Relaxed structures: RbLiCl2

Films of RbLiCl2 with (100) faces were cut to different thicknesses. Each has the bulk's composition, and bare surfaces. The in-plane lattice was held at the bulk's, and all atoms relaxed.

RbLiCl2 (Cmcm), relaxed in HSE06:
{"group": "Cmcm", "cell": {"a": 4.148, "b": 14.498, "c": 7.262}, "sites": [["Cl", "4a", 0, 0, 0], ["Cl", "4c", 0, 0.3116, 0.25], ["Li", "4c", 0, 0.1026, 0.75], ["Rb", "4c", 0, 0.3701, 0.75]]}

RbLiCl2 (Cmcm), relaxed in PBEsol:
{"group": "Cmcm", "cell": {"a": 4.098, "b": 14.285, "c": 7.132}, "sites": [["Cl", "4a", 0, 0, 0], ["Cl", "4c", 0, 0.309, 0.25], ["Li", "4c", 0, 0.105, 0.75], ["Rb", "4c", 0, 0.3714, 0.75]]}

The (100) surface of RbLiCl2 (Cmcm), 4.1 Å film, relaxed in HSE06:
16
Lattice="14.4983 0 0 0 7.2617 0 0 0 15.0493" pbc="T T F"
Cl 7.249 0 4.907
Cl 7.249 3.631 4.907
Li 6.056 1.815 5.413
Li 8.442 5.446 5.413
Rb 9.146 1.815 6.988
Rb 5.352 5.446 6.988
Cl 5.008 1.815 7.387
Cl 9.49 5.446 7.387
Cl 12.257 1.815 7.662
Cl 2.241 5.446 7.662
Rb 1.897 1.815 8.061
Rb 12.601 5.446 8.061
Li 13.305 1.815 9.636
Li 1.193 5.446 9.636
Cl 0 0 10.142
Cl 0 3.631 10.142

The (100) surface of RbLiCl2 (Cmcm), 4.1 Å film, relaxed in PBEsol:
16
Lattice="14.2854 0 0 0 7.1322 0 0 0 15.0493" pbc="T T F"
Cl 7.143 0 4.904
Cl 7.143 3.566 4.904
Li 5.911 1.783 5.394
Li 8.374 5.349 5.394
Rb 8.978 1.783 6.981
Rb 5.307 5.349 6.981
Cl 4.921 1.783 7.392
Cl 9.365 5.349 7.392
Cl 12.064 1.783 7.657
Cl 2.222 5.349 7.657
Rb 1.835 1.783 8.069
Rb 12.45 5.349 8.069
Li 13.054 1.783 9.655
Li 1.232 5.349 9.655
Cl 0 0 10.145
Cl 0 3.566 10.145

The (100) surface of RbLiCl2 (Cmcm), 4.1 Å film, relaxed in r2SCAN:
16
Lattice="14.4518 0 0 0 7.1871 0 0 0 15.0493" pbc="T T F"
Cl 7.226 0 4.896
Cl 7.226 3.594 4.896
Li 5.999 1.797 5.383
Li 8.453 5.39 5.383
Rb 9.075 1.797 7.014
Rb 5.376 5.39 7.014
Cl 4.996 1.797 7.391
Cl 9.456 5.39 7.391
Cl 12.222 1.797 7.659
Cl 2.23 5.39 7.659
Rb 1.85 1.797 8.035
Rb 12.602 5.39 8.035
Li 13.225 1.797 9.666
Li 1.227 5.39 9.666
Cl 0 0 10.153
Cl 0 3.594 10.153

The (100) surface of RbLiCl2 (Cmcm), 6.1 Å film, relaxed in HSE06:
24
Lattice="14.4983 0 0 0 7.2617 0 0 0 17.0985" pbc="T T F"
Rb 1.718 1.815 6.428
Cl 12.098 1.815 6.445
Cl 2.4 5.446 6.445
Rb 12.781 5.446 6.428
Cl 7.249 0 6.593
Cl 7.249 3.631 6.593
Li 6.055 1.815 6.96
Li 8.443 5.446 6.96
Cl 0 0 8.549
Cl 4.343 1.815 8.549
Rb 9.455 1.815 8.549
Li 13.026 1.815 8.549
Cl 0 3.631 8.549
Li 1.473 5.446 8.549
Rb 5.043 5.446 8.549
Cl 10.156 5.446 8.549
Li 6.055 1.815 10.138
Li 8.443 5.446 10.138
Cl 7.249 0 10.506
Cl 7.249 3.631 10.506
Rb 1.718 1.815 10.671
Cl 12.098 1.815 10.653
Cl 2.4 5.446 10.653
Rb 12.781 5.446 10.671

The (100) surface of RbLiCl2 (Cmcm), 6.1 Å film, relaxed in PBEsol:
24
Lattice="14.2854 0 0 0 7.1322 0 0 0 17.0985" pbc="T T F"
Rb 1.64 1.783 6.441
Cl 11.933 1.783 6.436
Cl 2.353 5.349 6.436
Rb 12.645 5.349 6.441
Cl 7.143 0 6.643
Cl 7.143 3.566 6.643
Li 5.906 1.783 6.98
Li 8.38 5.349 6.98
Cl 0 0 8.549
Cl 4.19 1.783 8.549
Rb 9.298 1.783 8.549
Li 12.805 1.783 8.549
Cl 0 3.566 8.549
Li 1.481 5.349 8.549
Rb 4.987 5.349 8.549
Cl 10.095 5.349 8.549
Li 5.906 1.783 10.119
Li 8.38 5.349 10.119
Cl 7.143 0 10.456
Cl 7.143 3.566 10.456
Rb 1.64 1.783 10.658
Cl 11.933 1.783 10.663
Cl 2.353 5.349 10.663
Rb 12.645 5.349 10.658

The (100) surface of RbLiCl2 (Cmcm), 6.1 Å film, relaxed in r2SCAN:
24
Lattice="14.4518 0 0 0 7.1871 0 0 0 17.0985" pbc="T T F"
Rb 1.692 1.797 6.418
Cl 12.054 1.797 6.437
Cl 2.398 5.39 6.437
Rb 12.76 5.39 6.418
Cl 7.226 0 6.619
Cl 7.226 3.594 6.619
Li 5.994 1.797 6.958
Li 8.458 5.39 6.958
Cl 0 0 8.549
Cl 4.279 1.797 8.549
Rb 9.408 1.797 8.549
Li 12.969 1.797 8.549
Cl 0 3.594 8.549
Li 1.482 5.39 8.549
Rb 5.044 5.39 8.549
Cl 10.173 5.39 8.549
Li 5.994 1.797 10.141
Li 8.458 5.39 10.141
Cl 7.226 0 10.48
Cl 7.226 3.594 10.48
Rb 1.692 1.797 10.68
Cl 12.054 1.797 10.661
Cl 2.398 5.39 10.661
Rb 12.76 5.39 10.68

The (100) surface of RbLiCl2 (Cmcm), 8.2 Å film, relaxed in HSE06:
32
Lattice="14.4983 0 0 0 7.2617 0 0 0 19.1478" pbc="T T F"
Cl 7.249 0 6.161
Cl 7.249 3.631 6.161
Cl 12.553 1.815 6.697
Cl 1.945 5.446 6.697
Rb 1.413 1.815 6.829
Rb 13.085 5.446 6.829
Li 6.129 1.815 6.857
Li 8.369 5.446 6.857
Rb 9.485 1.815 7.888
Rb 5.013 5.446 7.888
Cl 4.326 1.815 8.327
Cl 10.172 5.446 8.327
Li 13.084 1.815 8.956
Li 1.415 5.446 8.956
Cl 0 0 9.271
Cl 0 3.631 9.271
Cl 7.249 0 9.877
Cl 7.249 3.631 9.877
Li 5.834 1.815 10.192
Li 8.664 5.446 10.192
Cl 11.576 1.815 10.821
Cl 2.923 5.446 10.821
Rb 2.236 1.815 11.26
Rb 12.263 5.446 11.26
Rb 8.662 1.815 12.319
Li 13.379 1.815 12.29
Li 1.12 5.446 12.29
Rb 5.836 5.446 12.319
Cl 5.304 1.815 12.451
Cl 9.194 5.446 12.451
Cl 0 0 12.986
Cl 0 3.631 12.986

The (100) surface of RbLiCl2 (Cmcm), 8.2 Å film, relaxed in PBEsol:
32
Lattice="14.2854 0 0 0 7.1322 0 0 0 19.1478" pbc="T T F"
Cl 7.143 0 6.195
Cl 7.143 3.566 6.195
Cl 12.38 1.783 6.712
Cl 1.905 5.349 6.712
Rb 1.367 1.783 6.88
Rb 12.918 5.349 6.88
Li 6.031 1.783 6.957
Li 8.255 5.349 6.957
Rb 9.346 1.783 7.893
Rb 4.94 5.349 7.893
Cl 4.197 1.783 8.375
Cl 10.088 5.349 8.375
Li 12.859 1.783 8.961
Li 1.426 5.349 8.961
Cl 0 0 9.321
Cl 0 3.566 9.321
Cl 7.143 0 9.827
Cl 7.143 3.566 9.827
Li 5.716 1.783 10.187
Li 8.569 5.349 10.187
Cl 11.34 1.783 10.772
Cl 2.946 5.349 10.772
Rb 2.203 1.783 11.255
Rb 12.082 5.349 11.255
Li 13.174 1.783 12.191
Li 1.112 5.349 12.191
Rb 8.51 1.783 12.268
Rb 5.775 5.349 12.268
Cl 5.238 1.783 12.436
Cl 9.048 5.349 12.436
Cl 0 0 12.953
Cl 0 3.566 12.953

The (100) surface of RbLiCl2 (Cmcm), 8.2 Å film, relaxed in r2SCAN:
32
Lattice="14.4518 0 0 0 7.1871 0 0 0 19.1478" pbc="T T F"
Cl 7.226 0 6.181
Cl 7.226 3.594 6.181
Cl 12.506 1.797 6.692
Cl 1.946 5.39 6.692
Rb 1.4 1.797 6.823
Rb 13.052 5.39 6.823
Li 6.091 1.797 6.892
Li 8.36 5.39 6.892
Rb 9.446 1.797 7.925
Rb 5.006 5.39 7.925
Cl 4.273 1.797 8.359
Cl 10.178 5.39 8.359
Li 13.023 1.797 8.949
Li 1.428 5.39 8.949
Cl 0 0 9.281
Cl 0 3.594 9.281
Cl 7.226 0 9.866
Cl 7.226 3.594 9.866
Li 5.797 1.797 10.198
Li 8.654 5.39 10.198
Cl 11.499 1.797 10.789
Cl 2.952 5.39 10.789
Rb 2.22 1.797 11.223
Rb 12.232 5.39 11.223
Rb 8.626 1.797 12.325
Li 13.317 1.797 12.255
Li 1.135 5.39 12.255
Rb 5.826 5.39 12.325
Cl 5.28 1.797 12.455
Cl 9.172 5.39 12.455
Cl 0 0 12.966
Cl 0 3.594 12.966

The (100) surface of RbLiCl2 (Cmcm), 10.2 Å film, relaxed in HSE06:
40
Lattice="14.4983 0 0 0 7.2617 0 0 0 21.197" pbc="T T F"
Cl 7.249 0 6.471
Rb 1.805 1.815 6.464
Cl 12.048 1.815 6.469
Cl 7.249 3.631 6.471
Cl 2.45 5.446 6.469
Rb 12.693 5.446 6.464
Li 6.098 1.815 7.007
Li 8.4 5.446 7.007
Rb 9.339 1.815 8.336
Rb 5.159 5.446 8.336
Cl 0 0 8.539
Li 13.019 1.815 8.543
Cl 0 3.631 8.539
Li 1.479 5.446 8.543
Cl 4.424 1.815 8.558
Cl 10.074 5.446 8.558
Cl 7.249 0 10.599
Rb 1.836 1.815 10.599
Li 5.796 1.815 10.599
Cl 11.785 1.815 10.599
Cl 7.249 3.631 10.599
Cl 2.714 5.446 10.599
Li 8.702 5.446 10.599
Rb 12.662 5.446 10.599
Cl 4.424 1.815 12.639
Cl 10.074 5.446 12.639
Cl 0 0 12.658
Li 13.019 1.815 12.654
Cl 0 3.631 12.658
Li 1.479 5.446 12.654
Rb 9.339 1.815 12.861
Rb 5.159 5.446 12.861
Li 6.098 1.815 14.19
Li 8.4 5.446 14.19
Cl 7.249 0 14.726
Rb 1.805 1.815 14.733
Cl 12.048 1.815 14.728
Cl 7.249 3.631 14.726
Cl 2.45 5.446 14.728
Rb 12.693 5.446 14.733

The (100) surface of RbLiCl2 (Cmcm), 10.2 Å film, relaxed in PBEsol:
40
Lattice="14.2854 0 0 0 7.1322 0 0 0 21.197" pbc="T T F"
Cl 7.143 0 6.509
Rb 1.744 1.783 6.517
Cl 11.868 1.783 6.496
Cl 7.143 3.566 6.509
Cl 2.418 5.349 6.496
Rb 12.541 5.349 6.517
Li 5.96 1.783 7.033
Li 8.326 5.349 7.033
Rb 9.175 1.783 8.366
Rb 5.11 5.349 8.366
Cl 0 0 8.575
Cl 4.304 1.783 8.585
Li 12.795 1.783 8.575
Cl 0 3.566 8.575
Li 1.491 5.349 8.575
Cl 9.981 5.349 8.585
Cl 7.143 0 10.599
Rb 1.789 1.783 10.599
Li 5.668 1.783 10.599
Cl 11.565 1.783 10.599
Cl 7.143 3.566 10.599
Cl 2.72 5.349 10.599
Li 8.617 5.349 10.599
Rb 12.497 5.349 10.599
Cl 0 0 12.622
Cl 4.304 1.783 12.612
Li 12.795 1.783 12.622
Cl 0 3.566 12.622
Li 1.491 5.349 12.622
Cl 9.981 5.349 12.612
Rb 9.175 1.783 12.832
Rb 5.11 5.349 12.832
Li 5.96 1.783 14.164
Li 8.326 5.349 14.164
Cl 7.143 0 14.688
Rb 1.744 1.783 14.68
Cl 11.868 1.783 14.701
Cl 7.143 3.566 14.688
Cl 2.418 5.349 14.701
Rb 12.541 5.349 14.68

The (100) surface of RbLiCl2 (Cmcm), 10.2 Å film, relaxed in r2SCAN:
40
Lattice="14.4518 0 0 0 7.1871 0 0 0 21.197" pbc="T T F"
Cl 7.226 0 6.482
Rb 1.785 1.797 6.475
Cl 11.997 1.797 6.481
Cl 7.226 3.594 6.482
Cl 2.455 5.39 6.481
Rb 12.667 5.39 6.475
Li 6.041 1.797 6.991
Li 8.411 5.39 6.991
Rb 9.281 1.797 8.367
Rb 5.171 5.39 8.367
Cl 0 0 8.56
Cl 4.387 1.797 8.568
Li 12.96 1.797 8.559
Cl 0 3.594 8.56
Li 1.492 5.39 8.559
Cl 10.065 5.39 8.568
Cl 7.226 0 10.599
Rb 1.829 1.797 10.599
Li 5.751 1.797 10.599
Cl 11.719 1.797 10.599
Cl 7.226 3.594 10.599
Cl 2.732 5.39 10.599
Li 8.701 5.39 10.599
Rb 12.623 5.39 10.599
Cl 0 0 12.637
Cl 4.387 1.797 12.629
Li 12.96 1.797 12.638
Cl 0 3.594 12.637
Li 1.492 5.39 12.638
Cl 10.065 5.39 12.629
Rb 9.281 1.797 12.83
Rb 5.171 5.39 12.83
Li 6.041 1.797 14.206
Li 8.411 5.39 14.206
Cl 7.226 0 14.715
Rb 1.785 1.797 14.722
Cl 11.997 1.797 14.716
Cl 7.226 3.594 14.715
Cl 2.455 5.39 14.716
Rb 12.667 5.39 14.722
